Computed properties of Ti2PdCoSi4 (Pm)

Ti2PdCoSi4 was built from Ti2PdNiSi4 (Pm; itself made from NiSi by substitution) by replacing Ni by Co.

Method
We optimised the atoms and lattice with plane-wave PBEsol in VASP, keeping the symmetry. For comparison we relaxed it with the machine-learned potential MACE-MPA-0.

Computing times, on virtual CPUs of a shared server
Method | k-points | One run
PBEsol (VASP) | 7×9×6 | 4.8 min on 1 CPU
MS2 (VASP) | 7×9×6 | 4.8 min on 4 CPUs
MACE-MPA-0 | n/a | under 1 s on 1 CPU
One run is the wall time to compute the 8-atom cell from scratch, at fixed geometry with those k-points, plus any analysis of its bands, orbitals and charges, which differs between methods.

The density of states is a broadened average over interpolated bands, and can be 20% or more from the value at the Fermi level itself. The properties listed below are for a state with no moment on Co.

Properties
Method | Formation energy (eV/atom) | Volume per atom (Å³) | Bulk modulus (GPa) | Density of states at E_F (states/eV per atom)
PBEsol | −0.544 | 14.28 | n/a | 0.37
MACE-MPA-0 | −0.455 | 14.59 | 129 | n/a

It has no band gap in PBEsol.

Stability
At 0 K, MACE-MPA-0 finds no imaginary vibration in a supercell of 16 atoms.

Structure
The crystal is monoclinic (Pm). Its primitive cell in JSON:
{"lattice_angstrom": [[0.0, -0.088, 5.3884], [3.5753, 0.0, 0.0], [0.0, 5.9297, 0.0471]], "species": ["Si", "Si", "Si", "Si", "Ti", "Ti", "Co", "Pd"], "fractional": [[0.5614, 0.5, 0.8336], [0.3961, 0.0, 0.158], [0.8727, 0.5, 0.265], [0.1687, 0.0, 0.7502], [0.7133, 0.0, 0.5255], [0.2903, 0.5, 0.4727], [0.1866, 0.5, 0.998], [0.8109, 0.0, 0.9971]]}